Relaxed structures: PdNiGe2

Biaxial strain was applied to PdNiGe2 in the (001) plane. Positive strain is tensile. Indices refer to the conventional cell of the ordered crystal (P21/c). The atoms and the rest of the lattice relaxed, so that the only stress is the imposed one.

PdNiGe2 (P21/c), -1.5% biaxial strain in the (001) plane, relaxed in PBE (Quantum ESPRESSO):
{"group": "P2_1/c", "cell": {"a": 6.948, "b": 5.522, "c": 7.07, "beta": 117.2}, "sites": [["Ge", "4e", 0.0786, 0.6709, 0.1652], ["Ge", "4e", 0.4182, 0.1978, 0.8289], ["Ni", "4e", 0.2838, 0.5049, 0.9751], ["Pd", "4e", 0.2198, 0.0034, 0.031]]}

PdNiGe2 (P21/c), +1.5% biaxial strain in the (001) plane, relaxed in PBE (Quantum ESPRESSO):
{"group": "P2_1/c", "cell": {"a": 7.035, "b": 5.69, "c": 7.047, "beta": 118.88}, "sites": [["Ge", "4e", 0.0795, 0.1764, 0.421], ["Ge", "4e", 0.4171, 0.6992, 0.0796], ["Ni", "4e", 0.2822, 0.0023, 0.8062], ["Pd", "4e", 0.2207, 0.501, 0.6888]]}

PdNiGe2 (P21/c), +3% biaxial strain in the (001) plane, relaxed in PBE (Quantum ESPRESSO):
{"group": "P2_1/c", "cell": {"a": 6.895, "b": 5.774, "c": 7.043, "beta": 117.16}, "sites": [["Ge", "4e", 0.0797, 0.1791, 0.4245], ["Ge", "4e", 0.4165, 0.7002, 0.0748], ["Ni", "4e", 0.2807, 0.0011, 0.8045], ["Pd", "4e", 0.2221, 0.0006, 0.1891]]}

PdNiGe2 (P21/c), +3% biaxial strain in the (001) plane, other dimensions held, relaxed in PBE (Quantum ESPRESSO):
{"group": "P2_1/c", "cell": {"a": 7.227, "b": 5.774, "c": 7.104, "beta": 119.08}, "sites": [["Ge", "4e", 0.0768, 0.1786, 0.4193], ["Ge", "4e", 0.4192, 0.7032, 0.0831], ["Ni", "4e", 0.2817, 0.5008, 0.3039], ["Pd", "4e", 0.2212, 0.0014, 0.1911]]}
